Relaxed structures: Ti4RuPd

Biaxial strain was applied to Ti4RuPd in the (001) plane. Positive strain is tensile. The atoms and the rest of the lattice relaxed, so that the only stress is the imposed one.

Ti4RuPd (P4/mmm), relaxed in MS-PBEl (VASP):
{"group": "P4/mmm", "cell": {"a": 3.085, "c": 9.84}, "sites": [["Pd", "1d", 0.5, 0.5, 0.5], ["Ru", "1a", 0, 0, 0], ["Ti", "2g", 0, 0, 0.3335], ["Ti", "2h", 0.5, 0.5, 0.1541]]}

Ti4RuPd (P4/mmm), relaxed in HISS (our DFT code):
{"group": "P4/mmm", "cell": {"a": 3.051, "c": 9.873}, "sites": [["Pd", "1d", 0.5, 0.5, 0.5], ["Ru", "1a", 0, 0, 0], ["Ti", "2g", 0, 0, 0.3309], ["Ti", "2h", 0.5, 0.5, 0.1529]]}

Ti4RuPd (P4/mmm), -1% biaxial strain in the (001) plane, relaxed in r2SCAN (our DFT code):
{"group": "P4/mmm", "cell": {"a": 3.048, "c": 9.916}, "sites": [["Pd", "1d", 0.5, 0.5, 0.5], ["Ru", "1a", 0, 0, 0], ["Ti", "2g", 0, 0, 0.3322], ["Ti", "2h", 0.5, 0.5, 0.154]]}

Ti4RuPd (P4/mmm), -1% biaxial strain in the (001) plane, relaxed in PBEsol (our DFT code):
{"group": "P4/mmm", "cell": {"a": 3.028, "c": 9.803}, "sites": [["Pd", "1d", 0.5, 0.5, 0.5], ["Ru", "1a", 0, 0, 0], ["Ti", "2g", 0, 0, 0.3319], ["Ti", "2h", 0.5, 0.5, 0.155]]}

Ti4RuPd (P4/mmm), -1% biaxial strain in the (001) plane, relaxed in MS-PBEl (VASP):
{"group": "P4/mmm", "cell": {"a": 3.054, "c": 9.944}, "sites": [["Pd", "1d", 0.5, 0.5, 0.5], ["Ru", "1a", 0, 0, 0], ["Ti", "2g", 0, 0, 0.3331], ["Ti", "2h", 0.5, 0.5, 0.1535]]}

Ti4RuPd (P4/mmm), -1% biaxial strain in the (001) plane, relaxed in HSE06 (our DFT code):
{"group": "P4/mmm", "cell": {"a": 3.026, "c": 9.994}, "sites": [["Pd", "1d", 0.5, 0.5, 0.5], ["Ru", "1a", 0, 0, 0], ["Ti", "2g", 0, 0, 0.3306], ["Ti", "2h", 0.5, 0.5, 0.153]]}

Ti4RuPd (P4/mmm), -1% biaxial strain in the (001) plane, relaxed in HISS (our DFT code):
{"group": "P4/mmm", "cell": {"a": 3.02, "c": 9.989}, "sites": [["Pd", "1d", 0.5, 0.5, 0.5], ["Ru", "1a", 0, 0, 0], ["Ti", "2g", 0, 0, 0.3299], ["Ti", "2h", 0.5, 0.5, 0.1523]]}

Ti4RuPd (P4/mmm), -2% biaxial strain in the (001) plane, relaxed in r2SCAN (our DFT code):
{"group": "P4/mmm", "cell": {"a": 3.017, "c": 10.041}, "sites": [["Pd", "1d", 0.5, 0.5, 0.5], ["Ru", "1a", 0, 0, 0], ["Ti", "2g", 0, 0, 0.3313], ["Ti", "2h", 0.5, 0.5, 0.1533]]}

Ti4RuPd (P4/mmm), -2% biaxial strain in the (001) plane, relaxed in PBEsol (our DFT code):
{"group": "P4/mmm", "cell": {"a": 2.997, "c": 9.929}, "sites": [["Pd", "1d", 0.5, 0.5, 0.5], ["Ru", "1a", 0, 0, 0], ["Ti", "2g", 0, 0, 0.3311], ["Ti", "2h", 0.5, 0.5, 0.1544]]}

Ti4RuPd (P4/mmm), -2% biaxial strain in the (001) plane, relaxed in MS-PBEl (VASP):
{"group": "P4/mmm", "cell": {"a": 3.023, "c": 10.074}, "sites": [["Pd", "1d", 0.5, 0.5, 0.5], ["Ru", "1a", 0, 0, 0], ["Ti", "2g", 0, 0, 0.3315], ["Ti", "2h", 0.5, 0.5, 0.1529]]}

Ti4RuPd (P4/mmm), -2% biaxial strain in the (001) plane, relaxed in HSE06 (our DFT code):
{"group": "P4/mmm", "cell": {"a": 2.996, "c": 10.12}, "sites": [["Pd", "1d", 0.5, 0.5, 0.5], ["Ru", "1a", 0, 0, 0], ["Ti", "2g", 0, 0, 0.3295], ["Ti", "2h", 0.5, 0.5, 0.1522]]}

Ti4RuPd (P4/mmm), -2% biaxial strain in the (001) plane, relaxed in HISS (our DFT code):
{"group": "P4/mmm", "cell": {"a": 2.99, "c": 10.119}, "sites": [["Pd", "1d", 0.5, 0.5, 0.5], ["Ru", "1a", 0, 0, 0], ["Ti", "2g", 0, 0, 0.3287], ["Ti", "2h", 0.5, 0.5, 0.1515]]}

Ti4RuPd (P4/mmm), -3% biaxial strain in the (001) plane, relaxed in r2SCAN (our DFT code):
{"group": "P4/mmm", "cell": {"a": 2.986, "c": 10.204}, "sites": [["Pd", "1d", 0.5, 0.5, 0.5], ["Ru", "1a", 0, 0, 0], ["Ti", "2g", 0, 0, 0.33], ["Ti", "2h", 0.5, 0.5, 0.1523]]}

Ti4RuPd (P4/mmm), -3% biaxial strain in the (001) plane, relaxed in PBEsol (our DFT code):
{"group": "P4/mmm", "cell": {"a": 2.967, "c": 10.083}, "sites": [["Pd", "1d", 0.5, 0.5, 0.5], ["Ru", "1a", 0, 0, 0], ["Ti", "2g", 0, 0, 0.33], ["Ti", "2h", 0.5, 0.5, 0.1534]]}

Ti4RuPd (P4/mmm), -3% biaxial strain in the (001) plane, relaxed in MS-PBEl (VASP):
{"group": "P4/mmm", "cell": {"a": 2.992, "c": 10.234}, "sites": [["Pd", "1d", 0.5, 0.5, 0.5], ["Ru", "1a", 0, 0, 0], ["Ti", "2g", 0, 0, 0.3302], ["Ti", "2h", 0.5, 0.5, 0.1521]]}

Ti4RuPd (P4/mmm), -3% biaxial strain in the (001) plane, relaxed in HSE06 (our DFT code):
{"group": "P4/mmm", "cell": {"a": 2.965, "c": 10.317}, "sites": [["Pd", "1d", 0.5, 0.5, 0.5], ["Ru", "1a", 0, 0, 0], ["Ti", "2g", 0, 0, 0.3276], ["Ti", "2h", 0.5, 0.5, 0.1507]]}

Ti4RuPd (P4/mmm), -3% biaxial strain in the (001) plane, relaxed in HISS (our DFT code):
{"group": "P4/mmm", "cell": {"a": 2.959, "c": 10.321}, "sites": [["Pd", "1d", 0.5, 0.5, 0.5], ["Ru", "1a", 0, 0, 0], ["Ti", "2g", 0, 0, 0.3266], ["Ti", "2h", 0.5, 0.5, 0.1498]]}

Ti4RuPd (P4/mmm), -3% biaxial strain in the (001) plane, other dimensions held, relaxed in r2SCAN (our DFT code):
{"group": "P4/mmm", "cell": {"a": 2.986, "c": 9.81}, "sites": [["Pd", "1d", 0.5, 0.5, 0.5], ["Ru", "1a", 0, 0, 0], ["Ti", "2g", 0, 0, 0.3316], ["Ti", "2h", 0.5, 0.5, 0.1551]]}

Ti4RuPd (P4/mmm), -3% biaxial strain in the (001) plane, other dimensions held, relaxed in PBEsol (our DFT code):
{"group": "P4/mmm", "cell": {"a": 2.967, "c": 9.693}, "sites": [["Pd", "1d", 0.5, 0.5, 0.5], ["Ru", "1a", 0, 0, 0], ["Ti", "2g", 0, 0, 0.3311], ["Ti", "2h", 0.5, 0.5, 0.1562]]}

Ti4RuPd (P4/mmm), -3% biaxial strain in the (001) plane, other dimensions held, relaxed in MS-PBEl (VASP):
{"group": "P4/mmm", "cell": {"a": 2.992, "c": 9.842}, "sites": [["Pd", "1d", 0.5, 0.5, 0.5], ["Ru", "1a", 0, 0, 0], ["Ti", "2g", 0, 0, 0.3323], ["Ti", "2h", 0.5, 0.5, 0.1547]]}

Ti4RuPd (P4/mmm), -3% biaxial strain in the (001) plane, other dimensions held, relaxed in HSE06 (our DFT code):
{"group": "P4/mmm", "cell": {"a": 2.965, "c": 9.886}, "sites": [["Pd", "1d", 0.5, 0.5, 0.5], ["Ru", "1a", 0, 0, 0], ["Ti", "2g", 0, 0, 0.3302], ["Ti", "2h", 0.5, 0.5, 0.154]]}

Ti4RuPd (P4/mmm), -3% biaxial strain in the (001) plane, other dimensions held, relaxed in HISS (our DFT code):
{"group": "P4/mmm", "cell": {"a": 2.959, "c": 9.874}, "sites": [["Pd", "1d", 0.5, 0.5, 0.5], ["Ru", "1a", 0, 0, 0], ["Ti", "2g", 0, 0, 0.3297], ["Ti", "2h", 0.5, 0.5, 0.1535]]}
